Relaxed structures: HfZr2TiO8

In HfZr2TiO8, every O atom was replaced by S or Se. Each began in the structure of HfZr2TiO8, and the atoms and the lattice relaxed within its symmetry.

HfZr2TiO8 (R3m), unstable to distortion according to a learned potential, relaxed in PBEsol (VASP):
{"group": "R3m", "cell": {"a": 3.544, "c": 34.235}, "sites": [["Hf", "3a", 0, 0, 0.2531], ["O", "3a", 0, 0, 0.0585], ["O", "3a", 0, 0, 0.1892], ["O", "3a", 0, 0, 0.3153], ["O", "3a", 0, 0, 0.4355], ["O", "3a", 0, 0, 0.5653], ["O", "3a", 0, 0, 0.6838], ["O", "3a", 0, 0, 0.812], ["O", "3a", 0, 0, 0.9408], ["Ti", "3a", 0, 0, 0.9995], ["Zr", "3a", 0, 0, 0.5004], ["Zr", "3a", 0, 0, 0.7467]]}

HfZr2TiS8 (R3m), unstable to distortion according to a learned potential, relaxed in PBEsol (VASP):
{"group": "R3m", "cell": {"a": 4.642, "c": 34.322}, "sites": [["Hf", "3a", 0, 0, 0.7467], ["S", "3a", 0, 0, 0.0697], ["S", "3a", 0, 0, 0.1787], ["S", "3a", 0, 0, 0.3279], ["S", "3a", 0, 0, 0.4252], ["S", "3a", 0, 0, 0.574], ["S", "3a", 0, 0, 0.673], ["S", "3a", 0, 0, 0.8202], ["S", "3a", 0, 0, 0.9311], ["Ti", "3a", 0, 0, 0.0002], ["Zr", "3a", 0, 0, 0.2533], ["Zr", "3a", 0, 0, 0.4999]]}
